Relaxed structures: NiCu

The outermost plane of Cu on both faces of a (100) film of NiCu was replaced by Fe, Pd or Ag. The film has 8 atoms in its cell. They relaxed, at the in-plane lattice that an earlier step gave it.

A (100) film of NiCu, about 8 Å thick ({111} on the underlying cubic axes), spin-polarized, relaxed in PBEsol (VASP):
8
Lattice="2.4754 0 0 0 4.3084 0 0 0 19.083" pbc="T T F"
Cu 1.238 3.619 6.466
Ni 0 1.477 6.576
Ni 1.238 2.137 8.517
Cu 0 4.3 8.532
Ni 1.238 0.753 10.566
Cu 0 2.898 10.551
Ni 0 1.412 12.507
Cu 1.238 3.578 12.617

A (100) film of NiCu, about 8 Å thick ({111} on the underlying cubic axes), with Fe for the outermost Cu, spin-polarized, relaxed in PBEsol (VASP):
8
Lattice="2.4754 0 0 0 4.3084 0 0 0 19.1545" pbc="T T F"
Fe 1.238 3.532 6.51
Ni 0 1.385 6.57
Ni 1.238 2.166 8.497
Cu 0 0.02 8.594
Cu 0 2.869 10.56
Ni 1.238 0.723 10.658
Ni 0 1.504 12.584
Fe 1.238 3.666 12.645

A (100) film of NiCu, about 8 Å thick ({111} on the underlying cubic axes), with Pd for the outermost Cu, spin-polarized, relaxed in PBEsol (VASP):
8
Lattice="2.4754 0 0 0 4.3084 0 0 0 19.1545" pbc="T T F"
Pd 1.238 3.606 6.385
Ni 0 1.459 6.582
Ni 1.238 2.134 8.556
Cu 0 4.3 8.576
Ni 1.238 0.756 10.598
Cu 0 2.898 10.579
Ni 0 1.43 12.573
Pd 1.238 3.592 12.769

A (100) film of NiCu, about 8 Å thick ({111} on the underlying cubic axes), with Ag for the outermost Cu, spin-polarized, relaxed in PBEsol (VASP):
8
Lattice="2.4754 0 0 0 4.3084 0 0 0 19.1545" pbc="T T F"
Ag 1.238 0.369 5.833
Ni 0 2.524 6.816
Cu 0 0.369 8.188
Ni 1.238 2.523 8.858
Ni 1.238 0.366 10.296
Cu 0 2.52 10.966
Ni 0 0.366 12.338
Ag 1.238 2.52 13.321
